Relaxed structures: MgO

Hydrostatic pressure was applied to MgO. The atoms and the lattice relaxed at each pressure.

MgO (Fm-3m), relaxed in PW91 (SIESTA):
{"group": "Fm-3m", "cell": {"a": 4.278}, "sites": [["Mg", "4a", 0, 0, 0], ["O", "4b", 0, 0, 0.5]]}

MgO (Fm-3m), at 3 GPa, relaxed in PW91 (SIESTA):
{"group": "Fm-3m", "cell": {"a": 4.249}, "sites": [["Mg", "4a", 0, 0, 0], ["O", "4b", 0, 0, 0.5]]}

MgO (Fm-3m), at 6 GPa, relaxed in PW91 (SIESTA):
{"group": "Fm-3m", "cell": {"a": 4.221}, "sites": [["Mg", "4a", 0, 0, 0], ["O", "4b", 0, 0, 0.5]]}

MgO (Fm-3m), at 9 GPa, relaxed in PBEsol (Quantum ESPRESSO):
{"group": "Fm-3m", "cell": {"a": 4.145}, "sites": [["Mg", "4a", 0, 0, 0], ["O", "4b", 0, 0, 0.5]]}

MgO (Fm-3m), at 9 GPa, relaxed in PBE+D3(BJ) (VASP):
{"group": "Fm-3m", "cell": {"a": 4.13}, "sites": [["Mg", "4a", 0, 0, 0], ["O", "4b", 0, 0, 0.5]]}

MgO (Fm-3m), at 9 GPa, relaxed in PW91 (SIESTA):
{"group": "Fm-3m", "cell": {"a": 4.199}, "sites": [["Mg", "4a", 0, 0, 0], ["O", "4b", 0, 0, 0.5]]}
